TiTaMoRu (P4mm)

The starting structure is a calculated one from the Alexandria database (agm005210058).

How was it computed?
We optimised the atoms and lattice with plane-wave r2SCAN in our DFT code, keeping the symmetry. For comparison we relaxed it with PBEsol (our DFT code).

Computing times, on virtual CPUs of a shared Intel Xeon server
Method | k-points | One run
r2SCAN (our DFT code) | 12×12×6 | 77 s on 1 CPU
PBEsol (our DFT code) | 12×12×6 | 41 s on 1 CPU
TPSS (Quantum ESPRESSO) | 12×12×6 | not given
MS0 (VASP) | 12×12×6 | not given
HSE06 (our DFT code) | 10×10×5 | 59 s on 4 CPUs
One run is the wall time to compute the 4-atom cell from scratch, at fixed geometry with those k-points, plus any analysis of its bands, orbitals and charges, which differs between methods.

The plasma energy is the unscreened one, from the bands' slopes on the Fermi surface, which was sampled on a fine grid of its own, and not on the k-mesh. It is not the plasmon's energy, which is shifted by transitions between bands. Among metals that have been measured, Drude fits to optical data mostly come within 10% of such values for simple and noble metals. They are up to about 40% lower for transition metals and their compounds, and lower still for strongly correlated ones. The mean over directions is a root mean square. Spin-orbit coupling can matter with Ta: in tests on metals with 5d elements, it lowered the plasma energy by 5% typically and 17% at most. The resistivity is only the part that phonons cause in a perfect, ordered crystal, by the Boltzmann equation with harmonic phonons and no thermal expansion. In tests, half of 74 compounds measured 1.1 to 2 times r2SCAN's value, or 1.2 to 2.1 times PBEsol's, in part from their defects. A quarter measured more, carbides often several times as much, and a few about a third less than was computed. Spin-orbit coupling is left out, and can matter with Ta: in tests with Ta, W, Re, Ir and Pt, leaving it out put the resistivity 4 to 36% low. The mean over directions is the inverse of the mean conductivity, and is near a polycrystal's value.

Where are the atoms?
data_TiTaMoRu
_symmetry_space_group_name_H-M 'P4mm'
_symmetry_Int_Tables_number 99
_cell_length_a 3.144
_cell_length_b 3.144
_cell_length_c 6.333
_cell_angle_alpha 90
_cell_angle_beta 90
_cell_angle_gamma 90
loop_
_atom_site_label
_atom_site_fract_x
_atom_site_fract_y
_atom_site_fract_z
Ti1 0 0 0.0004
Mo1 0.5 0.5 0.7536
Ru1 0.5 0.5 0.2487
Ta1 0 0 0.4981

What does the calculation predict?
Property | r2SCAN | PBEsol
Formation energy (eV/atom) | −0.431 | −0.388
Volume per atom (Å³) | 15.65 | 15.34
Resistivity from phonons at 300 K (mean over directions), in μΩ cm | 13.4 | 12.3
Drude plasma energy (mean over directions), in eV | 5.73 | 5.78

It has no band gap in r2SCAN. It has none in HSE06 either.

What is known of its stability?
At 0 K, r2SCAN finds no imaginary vibration in a supercell of 128 atoms.